Computed properties of YScPd2Ga2 (P-3m1)

The starting structure is a calculated one from the Alexandria database (agm004743761).

Structure relaxed by r2SCAN in the program VASP. Also run on that structure: the hybrid HSE06 (VASP). Relaxed separately: PBEsol (Quantum ESPRESSO) and the machine-learned potential PET-OMAD-S.

Computing times, on virtual CPUs of a shared Intel Xeon server
Method | k-points | One run
r2SCAN (VASP) | 10×10×6 | not given
r2SCAN (GPAW) | 10×10×6 | 3.1 min on 6 CPUs
PBEsol (Quantum ESPRESSO) | 10×10×6 | not given
HSE06 (VASP) | 10×10×6 | not given
PET-OMAD-S | n/a | under 1 s on 1 CPU
One run is the wall time to compute the 6-atom cell from scratch, at fixed geometry with those k-points, plus any analysis of its bands, orbitals and charges, which differs between methods. HSE06 (VASP) takes its exact exchange from every second k-point along each axis.

HSE06 tends to make a metal's bands too wide and its moments too large, so a GGA is often nearer to measurement. The density of states is a broadened average over interpolated bands, and can be 20% or more from the value at the Fermi level itself.

data_YScPd2Ga2
_symmetry_space_group_name_H-M 'P-3m1'
_symmetry_Int_Tables_number 164
_cell_length_a 4.415
_cell_length_b 4.415
_cell_length_c 6.626
_cell_angle_alpha 90
_cell_angle_beta 90
_cell_angle_gamma 120
loop_
_atom_site_label
_atom_site_fract_x
_atom_site_fract_y
_atom_site_fract_z
Sc1 0 0 0.5
Ga1 0.6667 0.3333 0.281
Y1 0 0 0
Pd1 0.3333 0.6667 0.2828

Property | Method and value
Formation energy (eV/atom) | r2SCAN gives −0.930, PBEsol gives −0.899, PET-OMAD-S gives −0.891
Volume per atom (Å³) | r2SCAN gives 18.64, PBEsol gives 18.08, PET-OMAD-S gives 18.15
Bulk modulus (GPa) | PET-OMAD-S gives 98
Density of states at E_F (states/eV per atom) | r2SCAN gives 0.53, HSE06 gives 0.41, PBEsol gives 0.55

It has no band gap in r2SCAN. It has none in HSE06 either.

At 0 K, PET-OMAD-S finds no imaginary vibration in a supercell of 48 atoms.